Relaxed structures: Te

One point defect at a time was put into pure Te: Te vacancy; Te interstitial; Li interstitial. The perfect cell has 27 atoms. Its lattice was held, and the atoms relaxed.

A neutral Te interstitial in Te (P3121), 27-atom cell, relaxed in PBEsol (VASP):
28
Lattice="0 7.4734 5.9615 -6.4722 3.7367 -5.9615 -6.4722 -3.7367 5.9615" pbc="T T T"
Te -5.039 2.73 -4.297
Te -6.09 5.264 -3.93
Te -7.374 4.795 -1.427
Te -2.753 2.718 -0.081
Te -11.054 2.86 -0.121
Te -4.873 6.338 0.016
Te -7.023 2.411 0.1
Te -5.192 3.666 1.909
Te -1.174 4.074 1.885
Te -7.444 7.376 1.866
Te -7.279 -0.089 2.025
Te -2.927 0.001 2.029
Te -9.329 3.782 2.035
Te -3.01 7.415 2.042
Te -4.879 1.211 3.807
Te -9.222 1.067 3.927
Te -11.313 4.699 3.939
Te -9.144 8.542 3.89
Te -6.976 4.892 3.964
Te -3.054 4.907 4.051
Te -4.907 8.38 4.084
Te -0.736 6.065 5.766
Te -8.926 6.333 5.779
Te -7.065 2.727 5.906
Te -3.054 2.758 6.055
Te -4.839 6.34 6.156
Te -5.27 3.631 8.045
Te -7.103 4.682 10.067

A neutral Li interstitial in Te (P3121), 27-atom cell, relaxed in PBEsol (VASP):
28
Lattice="0 7.4734 5.9615 -6.4722 3.7367 -5.9615 -6.4722 -3.7367 5.9615" pbc="T T T"
Te -5.34 3.553 -4.03
Te -7.208 4.633 -1.945
Te -7.064 2.591 0.05
Te -2.797 2.643 -0.007
Te -4.898 6.527 0.036
Te -3.116 -0.009 1.943
Te -9.476 3.815 1.932
Te -1 3.769 1.94
Te -7.378 -0.016 1.987
Te -5.262 3.744 1.98
Te -7.423 7.482 1.972
Te -3.045 7.51 1.993
Li -11.601 2.342 2.972
Te -9.192 1.025 4.008
Te -4.929 1.125 3.955
Te -7.091 4.814 3.978
Te -2.809 4.819 3.961
Te -11.384 4.917 4.015
Te -9.236 8.528 3.976
Te -4.933 8.513 4.005
Te -4.854 -0.973 5.911
Te -2.771 2.732 5.937
Te -0.708 6.394 5.898
Te -7.069 2.717 5.955
Te -9.204 6.446 5.972
Te -4.936 6.41 5.955
Te -5.241 3.746 7.931
Te -7.083 4.794 9.929
